Relaxed structures: Ba4Zr3S10

In Ba4Zr3S10, every S atom was replaced by Se or Te. Each began in the structure of Ba4Zr3S10, and the atoms and the lattice relaxed within its symmetry.

Ba4Zr3S10 (I4/mmm), unstable to distortion according to a learned potential, relaxed in r2SCAN:
{"group": "I4/mmm", "cell": {"a": 5.021, "c": 35.76}, "sites": [["Ba", "4e", 0, 0, 0.3], ["Ba", "4e", 0, 0, 0.4323], ["S", "4c", 0, 0.5, 0], ["S", "4e", 0, 0, 0.0704], ["S", "4e", 0, 0, 0.213], ["S", "8g", 0, 0.5, 0.1393], ["Zr", "2a", 0, 0, 0], ["Zr", "4e", 0, 0, 0.1429]]}

Ba4Zr3Se10 (I4/mmm), unstable to distortion according to a learned potential, relaxed in PBEsol:
{"group": "I4/mmm", "cell": {"a": 5.185, "c": 36.661}, "sites": [["Ba", "4e", 0, 0, 0.302], ["Ba", "4e", 0, 0, 0.4333], ["Se", "4c", 0, 0.5, 0], ["Se", "4e", 0, 0, 0.071], ["Se", "4e", 0, 0, 0.2153], ["Se", "8g", 0, 0.5, 0.1389], ["Zr", "2a", 0, 0, 0], ["Zr", "4e", 0, 0, 0.1449]]}

Ba4Zr3Te10 (I4/mmm), unstable to distortion according to a learned potential, relaxed in PBEsol:
{"group": "I4/mmm", "cell": {"a": 5.566, "c": 39.08}, "sites": [["Ba", "4e", 0, 0, 0.3054], ["Ba", "4e", 0, 0, 0.4356], ["Te", "4c", 0, 0.5, 0], ["Te", "4e", 0, 0, 0.0719], ["Te", "4e", 0, 0, 0.2183], ["Te", "8g", 0, 0.5, 0.1379], ["Zr", "2a", 0, 0, 0], ["Zr", "4e", 0, 0, 0.148]]}

Ba4Zr3Se10 (I4/mmm), held on the lattice of Ba4Zr3S10, relaxed in r2SCAN:
{"group": "I4/mmm", "cell": {"a": 5.023, "c": 35.742}, "sites": [["Ba", "4e", 0, 0, 0.3017], ["Ba", "4e", 0, 0, 0.4325], ["Se", "4c", 0, 0.5, 0], ["Se", "4e", 0, 0, 0.0715], ["Se", "4e", 0, 0, 0.2169], ["Se", "8g", 0, 0.5, 0.138], ["Zr", "2a", 0, 0, 0], ["Zr", "4e", 0, 0, 0.1457]]}

Ba4Zr3Se10 (I4/mmm), held on the lattice of Ba4Zr3S10, relaxed in PBEsol:
{"group": "I4/mmm", "cell": {"a": 4.967, "c": 35.235}, "sites": [["Ba", "4e", 0, 0, 0.3032], ["Ba", "4e", 0, 0, 0.433], ["Se", "4c", 0, 0.5, 0], ["Se", "4e", 0, 0, 0.0718], ["Se", "4e", 0, 0, 0.2181], ["Se", "8g", 0, 0.5, 0.1368], ["Zr", "2a", 0, 0, 0], ["Zr", "4e", 0, 0, 0.1467]]}
